Mg3AuN (Pm-3m)

The starting structure is a calculated one from the Open Quantum Materials Database.

r2SCAN: meta-GGA DFT (our DFT code), gave the structure
HSE06: hybrid DFT (our DFT code), relaxed for itself

Computing times, on virtual CPUs of a shared AMD EPYC server
Method | k-points | One run
r2SCAN (our DFT code) | 9×9×9 | 19 s on 1 CPU
TM (VASP) | 9×9×9 | not given
r2SCAN+SOC (our DFT code) | 9×9×9 | 22 s on 1 CPU
HSE06 (our DFT code) | 7×7×7 | 31 s on 2 CPUs
One run is the wall time to compute the 5-atom cell from scratch, at fixed geometry with those k-points, plus any analysis of its bands, orbitals and charges, which differs between methods.

The plasma energy is the unscreened one, from the bands' slopes on the Fermi surface, which was sampled on a fine grid of its own, and not on the k-mesh. It is not the plasmon's energy, which is shifted by transitions between bands. Among metals that have been measured, Drude fits to optical data mostly come within 10% of such values for simple and noble metals. They are up to about 40% lower for transition metals and their compounds, and lower still for strongly correlated ones. Spin-orbit coupling can matter with Au: in tests on metals with 5d elements, it lowered the plasma energy by 5% typically and 17% at most. The resistivity is only the part that phonons cause in a perfect, ordered crystal, by the Boltzmann equation with harmonic phonons and no thermal expansion. In tests, half of 74 compounds measured 1.1 to 2 times r2SCAN's value, or 1.2 to 2.1 times PBEsol's, in part from their defects. A quarter measured more, carbides often several times as much, and a few about a third less than was computed. Spin-orbit coupling is left out, and can matter with Au: in tests with Ta, W, Re, Ir and Pt, leaving it out put the resistivity 4 to 36% low. HSE06 tends to make a metal's bands too wide and its moments too large, so a GGA is often nearer to measurement.

data_Mg3AuN
_symmetry_space_group_name_H-M 'Pm-3m'
_symmetry_Int_Tables_number 221
_cell_length_a 4.229
_cell_length_b 4.229
_cell_length_c 4.229
_cell_angle_alpha 90
_cell_angle_beta 90
_cell_angle_gamma 90
loop_
_atom_site_label
_atom_site_fract_x
_atom_site_fract_y
_atom_site_fract_z
N1 0.5 0.5 0.5
Mg1 0 0.5 0.5
Au1 0 0 0

Method | Formation energy (eV/atom) | Volume per atom (Å³) | Resistivity from phonons at 300 K (mean over directions), in μΩ cm | Drude plasma energy (mean over directions), in eV
r2SCAN | −0.660 | 15.12 | 12.7 | 5.13
HSE06 | −0.547 | 15.31 | n/a | n/a

It has no band gap in r2SCAN. It has none in HSE06 either.

At 0 K, r2SCAN finds no imaginary vibration in a supercell of 135 atoms.